Computed properties of NbCo2Pb (Fm-3m)

NbCo2Pb was modelled from NbCo2Sn (Fm-3m) by replacing Sn by Pb.

How was it computed?
The geometry is from r2SCAN (VASP, 500 eV cutoff) under symmetry constraints. Single-point runs followed with the hybrid HSE06 (VASP). Values from PBEsol (VASP) follow a separate relaxation.

Computing times, on virtual CPUs of a shared AMD EPYC server
Method | k-points | One run
r2SCAN (VASP) | 10×10×10 | not given
PBEsol (VASP) | 10×10×10 | not given
rMGGAC (VASP) | 10×10×10 | not given
SCAN (VASP) | 10×10×10 | not given
HSE06 (VASP) | 8×8×8 | not given
PBEsol+DMFT (w2dynamics) | 16×16×16 | 11 min on 8 CPUs
One run is the wall time to compute the 4-atom cell from scratch, at fixed geometry with those k-points, plus any analysis of its bands, orbitals and charges, which differs between methods. HSE06 (VASP) takes its exact exchange from every second k-point along each axis. DMFT's k-points and times are for primitive cells, which can have fewer atoms, and one run covers its bands and all the iterations of its loop.

A machine-learned potential finds that this structure, once disturbed, distorts and gains at least 18 meV per atom. r2SCAN tends to overstate a metal's moments. Optical values are for the mean permittivity over polarisations, from direct transitions, broadened by 0.1 eV or more, and lack excitons, local fields and phonons. They have a k-mesh of their own (18×18×18), which can leave them a few per cent off. Free electrons have Gaussian fillings of 0.2 eV here, and an assumed damping of 0.1 eV. In tests on known metals, the reflectance of orange or red light was typically 5 points off, but up to 30 in coloured ones such as copper and gold. HSE06 tends to make a metal's bands too wide and its moments too large, so a GGA is often nearer to measurement. Bulk NbCo2Pb was computed with parallel spins. At its relaxed geometry under PBEsol, the lower of two antiparallel starts ends about 35 meV per magnetic atom higher, and no other order was tried. That test may not hold for r2SCAN, which finds much larger moments.

What does the calculation predict?
Property | Method and value
Formation energy (eV/atom) | r2SCAN gives 0.182, PBEsol gives 0.181
Spin moment per atom (μB) | r2SCAN gives 0.75, HSE06 gives 0.75, PBEsol gives 0.40
Volume per atom (Å³) | r2SCAN gives 15.29, PBEsol gives 14.67
Reflectance at 589 nm (%) | r2SCAN gives 61.6, PBEsol gives 55.4

It has no band gap in r2SCAN. It has none in HSE06 either. Dynamical mean-field theory (PBEsol+DMFT in w2dynamics; U = 7.3 eV and J = 0.88 eV on Co d; U = 3 eV and J = 0.48 eV on Nb d) describes the paramagnet at 600 K. Such results depend on U and J. The paramagnet is a Fermi liquid. It has a mass enhancement of 1.9 and no large unscreened d moment.

What is known of its stability?
At 0 K, PBEsol finds no imaginary vibration at the zone centre, though the machine-learned potential MACE-MPA-0 finds it unstable, with imaginary vibration in a supercell of 32 atoms (down to 56i cm⁻¹). In r2SCAN it is unstable against its elements.

Where are the atoms?
The crystal is cubic (Fm-3m). Its primitive cell in POSCAR format:
NbCo2Pb
1.0
0 3.1271 3.1271
3.1271 0 3.1271
3.1271 3.1271 0
Co Nb Pb
2 1 1
Direct
0.25 0.25 0.25
0.75 0.75 0.75
0 0 0
0.5 0.5 0.5